Computed properties of GaVC2 (Cm)

The starting structure is that of SiC (R3m), with Si replaced by equal parts of Ga and V in one ordered arrangement.

Method
The DFT code relaxed the cell in PBEsol, with the DFT code's soft PAW datasets, plane waves to 420 eV, Gaussian smearing of 0.02 eV. That geometry also served for the hybrid HSEsol. A copy was also relaxed with the machine-learned potential PET-OMAD-S.

Computing times, on virtual CPUs of a shared Intel Xeon (Granite Rapids) server
Method | k-points | One run
PBEsol | 6×4×6 | 2.8 min on 2 CPUs
r2SCAN | 6×4×6 | 4.4 min on 1 CPU
HSEsol | 4×2×4 | 5.5 min on 4 CPUs
PET-OMAD-S | n/a | under 1 s on 1 CPU
One run is the wall time to compute the 20-atom cell from scratch, at fixed geometry with those k-points, plus any analysis of its bands, orbitals and charges, which differs between methods.

The HSEsol k-mesh misses a band edge, which was reached by a step of 0.21 eV along the PBEsol bands. The formation energy's elemental references include diamond-cubic C.

Structure
The crystal is monoclinic (Cm). Its primitive cell in extended XYZ format, in Å:
20
Lattice="-3.2784 0 0 0 -0.3576 5.5585 1.6392 12.9751 -0.0001" pbc="T T T"
C 0 7.459 2.425
C -1.639 10.174 1.565
C -1.639 2.483 1.048
C 0 5.331 0.391
C -1.639 12.624 5.451
C -1.639 7.468 5.203
C 0 10.108 4.488
C 0 2.353 3.985
C -1.639 5.07 3.153
C 0 12.681 2.846
V 0 7.129 0.513
V 0 1.956 0.112
V -1.639 9.464 5.338
V 0 12.06 4.572
V -1.639 6.869 3.306
Ga 0 9.506 2.512
Ga -1.639 12.183 1.815
Ga -1.639 4.526 1.229
Ga 0 4.357 4.044
Ga -1.639 1.746 2.977

Properties
Property | PBEsol | HSEsol | PET-OMAD-S
Band gap (eV) | 0.32 | 0.74 | n/a
Formation energy (eV/atom) | 0.413 | n/a | 0.413
Volume per atom (Å³) | 11.82 | n/a | 11.85
Bulk modulus (GPa) | n/a | n/a | 170

In PBEsol the gap is indirect; the valence edge is mainly C p and V d; the conduction edge is mainly V d.

Stability
At 0 K, PET-OMAD-S finds no imaginary vibration in a supercell of 40 atoms. In PBEsol it is unstable against its elements.